Monoclinic IrCoGeSi from first principles

The starting structure is that of CoSi (P2_13), with 1/2 of the Co replaced by Ir and 1/2 of the Si replaced by Ge in one ordered arrangement.

Method
The geometry is from PBEsol (VASP, 500 eV cutoff) under symmetry constraints. Values from the machine-learned potential PET-OMat-S follow a separate relaxation.

Computing times, on virtual CPUs of a shared server
Method | k-points | One run
PBEsol (VASP) | 6×6×6 | 3.1 min on 1 CPU
PET-OMat-S | n/a | under 1 s on 1 CPU
One run is the wall time to compute the 8-atom cell from scratch, at fixed geometry with those k-points, plus any analysis of its bands, orbitals and charges, which differs between methods.

The properties listed below are for a state with no moment on Co.

Properties
Property | PBEsol | PET-OMat-S
Formation energy (eV/atom) | −0.447 | −0.364
Volume per atom (Å³) | 12.62 | 13.30
Bulk modulus (GPa) | 226 | 137
Highest TO phonon at Γ (cm⁻¹) | 390 | 399

It has no band gap in PBEsol.

Stability
At 0 K, PBEsol finds no imaginary vibration at the zone centre.

Structure
The crystal is monoclinic (P21). Its primitive cell in fractional coordinates:
a, b, c = 4.699, 4.618, 4.653 Å; α, β, γ = 90°, 90.87°, 90°
Si 0.4036 0.6555 0.1483
Si 0.5964 0.1555 0.8517
Co 0.1042 0.3524 0.8551
Co 0.8958 0.8524 0.1449
Ge 0.0876 0.8512 0.6792
Ge 0.9124 0.3512 0.3208
Ir 0.3976 0.141 0.3413
Ir 0.6024 0.641 0.6587